Relaxed structures: TiTaCo2Al4

In TiTaCo2Al4, one Ta atom in 4 was replaced by V, Zr or Hf. All runs used one cell of 32 atoms, in which the atoms and the lattice relaxed.

TiTaCo2Al4 (P4mm), relaxed in vdW-DF3-opt1 (Quantum ESPRESSO):
{"group": "P4mm", "cell": {"a": 3.844, "c": 7.821}, "sites": [["Al", "1a", 0, 0, 0.0509], ["Al", "1b", 0.5, 0.5, 0.4529], ["Al", "2c", 0, 0.5, 0.749], ["Co", "2c", 0, 0.5, 0.2525], ["Ta", "1b", 0.5, 0.5, 0.0297], ["Ti", "1a", 0, 0, 0.4636]]}

TiTaCo2Al4 (P4mm), relaxed in HSE06 (our DFT code):
{"group": "P4mm", "cell": {"a": 3.823, "c": 7.874}, "sites": [["Al", "1a", 0, 0, 0.4458], ["Al", "1b", 0.5, 0.5, 0.0572], ["Al", "2c", 0, 0.5, 0.7501], ["Co", "2c", 0, 0.5, 0.2532], ["Ta", "1a", 0, 0, 0.0263], ["Ti", "1b", 0.5, 0.5, 0.464]]}

V substituting for Ta in TiTaCo2Al4 (P4mm), 1 in 4, relaxed in r2SCAN (our DFT code):
{"group": "I4mm", "cell": {"a": 7.644, "c": 15.575}, "sites": [["Al", "2a", 0, 0, 0.2711], ["Al", "2a", 0, 0, 0.7726], ["Al", "4b", 0, 0.5, 0.2754], ["Al", "8c", 0.245, 0.245, 0.4765], ["Al", "8d", 0, 0.2482, 0.6235], ["Al", "8d", 0, 0.2512, 0.1246], ["Co", "8d", 0, 0.2457, 0.3745], ["Co", "8d", 0, 0.2489, 0.8748], ["Ta", "2a", 0, 0, 0.9855], ["Ta", "4b", 0, 0.5, 0.4851], ["Ti", "8c", 0.2499, 0.2499, 0.2669], ["V", "2a", 0, 0, 0.4865]]}

V substituting for Ta in TiTaCo2Al4 (P4mm), 1 in 4, relaxed in PBEsol (our DFT code):
{"group": "I4mm", "cell": {"a": 7.628, "c": 15.528}, "sites": [["Al", "2a", 0, 0, 0.2706], ["Al", "2a", 0, 0, 0.772], ["Al", "4b", 0, 0.5, 0.275], ["Al", "8c", 0.2452, 0.2452, 0.4767], ["Al", "8d", 0, 0.2484, 0.6237], ["Al", "8d", 0, 0.2512, 0.1249], ["Co", "8d", 0, 0.2453, 0.3747], ["Co", "8d", 0, 0.2488, 0.8747], ["Ta", "2a", 0, 0, 0.9852], ["Ta", "4b", 0, 0.5, 0.4846], ["Ti", "8c", 0.2498, 0.2498, 0.2672], ["V", "2a", 0, 0, 0.4854]]}

V substituting for Ta in TiTaCo2Al4 (P4mm), 1 in 4, relaxed in vdW-DF3-opt1 (Quantum ESPRESSO):
{"group": "I4mm", "cell": {"a": 7.666, "c": 15.547}, "sites": [["Al", "2a", 0, 0, 0.2708], ["Al", "2a", 0, 0, 0.7721], ["Al", "4b", 0, 0.5, 0.2753], ["Al", "8c", 0.2452, 0.2452, 0.4762], ["Al", "8d", 0, 0.2483, 0.6238], ["Al", "8d", 0, 0.2512, 0.125], ["Co", "8d", 0, 0.2451, 0.3746], ["Co", "8d", 0, 0.2486, 0.8746], ["Ta", "2a", 0, 0, 0.9847], ["Ta", "4b", 0, 0.5, 0.4841], ["Ti", "8c", 0.2498, 0.2498, 0.268], ["V", "2a", 0, 0, 0.4848]]}

V substituting for Ta in TiTaCo2Al4 (P4mm), 1 in 4, relaxed in r2SCAN+rVV10 (our DFT code):
{"group": "I4mm", "cell": {"a": 7.629, "c": 15.539}, "sites": [["Al", "2a", 0, 0, 0.2708], ["Al", "2a", 0, 0, 0.7723], ["Al", "4b", 0, 0.5, 0.2751], ["Al", "8c", 0.245, 0.245, 0.4768], ["Al", "8d", 0, 0.2482, 0.6235], ["Al", "8d", 0, 0.2512, 0.1247], ["Co", "8d", 0, 0.2456, 0.3746], ["Co", "8d", 0, 0.2489, 0.8748], ["Ta", "2a", 0, 0, 0.9854], ["Ta", "4b", 0, 0.5, 0.4851], ["Ti", "8c", 0.2499, 0.2499, 0.2669], ["V", "2a", 0, 0, 0.4864]]}

V substituting for Ta in TiTaCo2Al4 (P4mm), 1 in 4, relaxed in HSE06 (our DFT code):
{"group": "I4mm", "cell": {"a": 7.625, "c": 15.652}, "sites": [["Al", "2a", 0, 0, 0.2744], ["Al", "2a", 0, 0, 0.7768], ["Al", "4b", 0, 0.5, 0.2784], ["Al", "8c", 0.2426, 0.2426, 0.4731], ["Al", "8d", 0, 0.2479, 0.623], ["Al", "8d", 0, 0.2512, 0.1244], ["Co", "8d", 0, 0.2472, 0.3729], ["Co", "8d", 0, 0.2488, 0.8752], ["Ta", "2a", 0, 0, 0.9848], ["Ta", "4b", 0, 0.5, 0.4857], ["Ti", "8c", 0.2499, 0.2499, 0.2678], ["V", "2a", 0, 0, 0.49]]}

Zr substituting for Ta in TiTaCo2Al4 (P4mm), 1 in 4, relaxed in r2SCAN (our DFT code):
{"group": "I4mm", "cell": {"a": 7.708, "c": 15.693}, "sites": [["Al", "2a", 0, 0, 0.2764], ["Al", "2a", 0, 0, 0.774], ["Al", "4b", 0, 0.5, 0.2715], ["Al", "8c", 0.2464, 0.2464, 0.9734], ["Al", "8d", 0, 0.2476, 0.1256], ["Al", "8d", 0, 0.2542, 0.6278], ["Co", "8d", 0, 0.2506, 0.8727], ["Co", "8d", 0, 0.2561, 0.3727], ["Ta", "2a", 0, 0, 0.9863], ["Ta", "4b", 0, 0.5, 0.4866], ["Ti", "8c", 0.249, 0.249, 0.2682], ["Zr", "2a", 0, 0, 0.4851]]}

Zr substituting for Ta in TiTaCo2Al4 (P4mm), 1 in 4, relaxed in PBEsol (our DFT code):
{"group": "I4mm", "cell": {"a": 7.691, "c": 15.637}, "sites": [["Al", "2a", 0, 0, 0.2761], ["Al", "2a", 0, 0, 0.7739], ["Al", "4b", 0, 0.5, 0.271], ["Al", "8c", 0.2467, 0.2467, 0.9739], ["Al", "8d", 0, 0.2477, 0.1257], ["Al", "8d", 0, 0.2537, 0.6277], ["Co", "8d", 0, 0.2508, 0.8729], ["Co", "8d", 0, 0.2563, 0.3726], ["Ta", "2a", 0, 0, 0.9856], ["Ta", "4b", 0, 0.5, 0.4861], ["Ti", "8c", 0.2493, 0.2493, 0.2686], ["Zr", "2a", 0, 0, 0.4845]]}

Zr substituting for Ta in TiTaCo2Al4 (P4mm), 1 in 4, relaxed in vdW-DF3-opt1 (Quantum ESPRESSO):
{"group": "I4mm", "cell": {"a": 7.728, "c": 15.663}, "sites": [["Al", "2a", 0, 0, 0.2766], ["Al", "2a", 0, 0, 0.7743], ["Al", "4b", 0, 0.5, 0.2711], ["Al", "8c", 0.2466, 0.2466, 0.9734], ["Al", "8d", 0, 0.2477, 0.1259], ["Al", "8d", 0, 0.2536, 0.6278], ["Co", "8d", 0, 0.251, 0.8727], ["Co", "8d", 0, 0.2566, 0.3725], ["Ta", "2a", 0, 0, 0.9852], ["Ta", "4b", 0, 0.5, 0.4857], ["Ti", "8c", 0.2493, 0.2493, 0.2694], ["Zr", "2a", 0, 0, 0.4839]]}

Zr substituting for Ta in TiTaCo2Al4 (P4mm), 1 in 4, relaxed in r2SCAN+rVV10 (our DFT code):
{"group": "I4mm", "cell": {"a": 7.693, "c": 15.654}, "sites": [["Al", "2a", 0, 0, 0.276], ["Al", "2a", 0, 0, 0.7738], ["Al", "4b", 0, 0.5, 0.2712], ["Al", "8c", 0.2464, 0.2464, 0.9737], ["Al", "8d", 0, 0.2476, 0.1257], ["Al", "8d", 0, 0.2541, 0.6278], ["Co", "8d", 0, 0.2506, 0.8728], ["Co", "8d", 0, 0.256, 0.3727], ["Ta", "2a", 0, 0, 0.9862], ["Ta", "4b", 0, 0.5, 0.4865], ["Ti", "8c", 0.249, 0.249, 0.2682], ["Zr", "2a", 0, 0, 0.485]]}

Zr substituting for Ta in TiTaCo2Al4 (P4mm), 1 in 4, relaxed in HSE06 (our DFT code):
{"group": "I4mm", "cell": {"a": 7.691, "c": 15.758}, "sites": [["Al", "2a", 0, 0, 0.2788], ["Al", "2a", 0, 0, 0.7773], ["Al", "4b", 0, 0.5, 0.2749], ["Al", "8c", 0.2462, 0.2462, 0.9702], ["Al", "8d", 0, 0.2472, 0.1252], ["Al", "8d", 0, 0.2543, 0.6277], ["Co", "8d", 0, 0.2503, 0.8722], ["Co", "8d", 0, 0.255, 0.3726], ["Ta", "2a", 0, 0, 0.9871], ["Ta", "4b", 0, 0.5, 0.4869], ["Ti", "8c", 0.2484, 0.2484, 0.2691], ["Zr", "2a", 0, 0, 0.4852]]}

Hf substituting for Ta in TiTaCo2Al4 (P4mm), 1 in 4, relaxed in r2SCAN (our DFT code):
{"group": "I4mm", "cell": {"a": 7.702, "c": 15.676}, "sites": [["Al", "2a", 0, 0, 0.2764], ["Al", "2a", 0, 0, 0.7736], ["Al", "4b", 0, 0.5, 0.2719], ["Al", "8c", 0.2467, 0.2467, 0.9736], ["Al", "8d", 0, 0.2479, 0.1256], ["Al", "8d", 0, 0.2532, 0.6273], ["Co", "8d", 0, 0.2506, 0.8727], ["Co", "8d", 0, 0.2551, 0.3734], ["Hf", "2a", 0, 0, 0.484], ["Ta", "2a", 0, 0, 0.9863], ["Ta", "4b", 0, 0.5, 0.4866], ["Ti", "8c", 0.2492, 0.2492, 0.268]]}

Hf substituting for Ta in TiTaCo2Al4 (P4mm), 1 in 4, relaxed in PBEsol (our DFT code):
{"group": "I4mm", "cell": {"a": 7.686, "c": 15.624}, "sites": [["Al", "2a", 0, 0, 0.2761], ["Al", "2a", 0, 0, 0.7735], ["Al", "4b", 0, 0.5, 0.2714], ["Al", "8c", 0.2469, 0.2469, 0.974], ["Al", "8d", 0, 0.248, 0.1257], ["Al", "8d", 0, 0.253, 0.6272], ["Co", "8d", 0, 0.2507, 0.8728], ["Co", "8d", 0, 0.2554, 0.3734], ["Hf", "2a", 0, 0, 0.4835], ["Ta", "2a", 0, 0, 0.9857], ["Ta", "4b", 0, 0.5, 0.4862], ["Ti", "8c", 0.2494, 0.2494, 0.2684]]}

Hf substituting for Ta in TiTaCo2Al4 (P4mm), 1 in 4, relaxed in vdW-DF3-opt1 (Quantum ESPRESSO):
{"group": "I4mm", "cell": {"a": 7.723, "c": 15.651}, "sites": [["Al", "2a", 0, 0, 0.2766], ["Al", "2a", 0, 0, 0.7738], ["Al", "4b", 0, 0.5, 0.2715], ["Al", "8c", 0.2466, 0.2466, 0.9735], ["Al", "8d", 0, 0.248, 0.1259], ["Al", "8d", 0, 0.2529, 0.6274], ["Co", "8d", 0, 0.2509, 0.8726], ["Co", "8d", 0, 0.2557, 0.3733], ["Hf", "2a", 0, 0, 0.4826], ["Ta", "2a", 0, 0, 0.9853], ["Ta", "4b", 0, 0.5, 0.4858], ["Ti", "8c", 0.2494, 0.2494, 0.2692]]}

Hf substituting for Ta in TiTaCo2Al4 (P4mm), 1 in 4, relaxed in r2SCAN+rVV10 (our DFT code):
{"group": "I4mm", "cell": {"a": 7.687, "c": 15.637}, "sites": [["Al", "2a", 0, 0, 0.276], ["Al", "2a", 0, 0, 0.7733], ["Al", "4b", 0, 0.5, 0.2716], ["Al", "8c", 0.2467, 0.2467, 0.974], ["Al", "8d", 0, 0.2479, 0.1257], ["Al", "8d", 0, 0.2531, 0.6273], ["Co", "8d", 0, 0.2506, 0.8727], ["Co", "8d", 0, 0.255, 0.3734], ["Hf", "2a", 0, 0, 0.4839], ["Ta", "2a", 0, 0, 0.9862], ["Ta", "4b", 0, 0.5, 0.4865], ["Ti", "8c", 0.2493, 0.2493, 0.268]]}

Hf substituting for Ta in TiTaCo2Al4 (P4mm), 1 in 4, relaxed in HSE06 (our DFT code):
{"group": "I4mm", "cell": {"a": 7.686, "c": 15.75}, "sites": [["Al", "2a", 0, 0, 0.2789], ["Al", "2a", 0, 0, 0.7768], ["Al", "4b", 0, 0.5, 0.2752], ["Al", "8c", 0.2462, 0.2462, 0.9702], ["Al", "8d", 0, 0.2474, 0.1253], ["Al", "8d", 0, 0.2537, 0.6275], ["Co", "8d", 0, 0.2504, 0.8721], ["Co", "8d", 0, 0.2544, 0.3733], ["Hf", "2a", 0, 0, 0.4841], ["Ta", "2a", 0, 0, 0.9871], ["Ta", "4b", 0, 0.5, 0.487], ["Ti", "8c", 0.2486, 0.2486, 0.2688]]}
